Crystal record: BeCd2ZnTe4 (I-4)

This crystal was modelled from MgCd2ZnTe4 (I-4) by replacing Mg by Be.

Method
The geometry is from r2SCAN (our DFT code, 500 eV cutoff) under symmetry constraints. Single-point runs followed with the hybrid HSE06 (VASP).

Computing times, on virtual CPUs of a shared AMD EPYC server
Method | k-points | One run
r2SCAN (our DFT code) | 5×5×5 | 65 s on 1 CPU
r2SCAN+D3(BJ) (VASP) | 5×5×5 | not given
MS-B86bl (VASP) | 5×5×5 | not given
HSE06 (VASP) | 3×3×3 | not given
HISS+SOC (our DFT code) | 3×3×3 | 4.1 min on 4 CPUs
One run is the wall time to compute the 8-atom cell from scratch, at fixed geometry with those k-points, plus any analysis of its bands, orbitals and charges, which differs between methods.

Spin-orbit coupling is left out of the properties listed below, though the crystal holds Te. For the thermal conductivity, force constants were fitted to randomly displaced supercells, with k-meshes of their own, for the phonons' Boltzmann equation with three-phonon, four-phonon and isotope scattering. The crystal is perfect, ordered and at its 0 K volume, and conduction and scattering by electrons are left out. With r2SCAN or PBEsol, half of about 90 measured crystals came within a fifth and nine in ten within a factor of 2, not counting the softest and most anharmonic, for which no value is given. A random alloy can conduct several times less than an ordered one, and tens of times less if its masses differ widely. A learned potential lacks long-range dipole forces, and is typically 10 to 25% from DFT.

Structure
{"space_group": "I-4 (No. 82)", "abc_angstrom": [6.255, 6.255, 12.231], "angles": [90, 90, 90], "sites": [["Be", "2a", 0, 0, 0], ["Zn", "2c", 0, 0.5, 0.25], ["Cd", "2b", 0, 0, 0.5], ["Cd", "2d", 0.5, 0, 0.25], ["Te", "8g", 0.2127, 0.2369, 0.1195]]}

Properties
Property | r2SCAN | HSE06
Band gap (eV) | 1.88 | 2.24
Formation energy (eV/atom) | −0.527 | n/a
Volume per atom (Å³) | 29.91 | n/a
Mean lattice thermal conductivity at 300 K (W/(m K)) | 5.63 | n/a

In r2SCAN the gap is direct; the valence edge is mainly Te p; the conduction edge is mainly Cd s and Te s. LDA in the program VASP disagrees on the formation energy, giving −0.356 eV/atom. PBEsol in our DFT code disagrees on the formation energy, giving −0.368 eV/atom.

Stability
At 0 K, r2SCAN finds no imaginary vibration at the zone centre.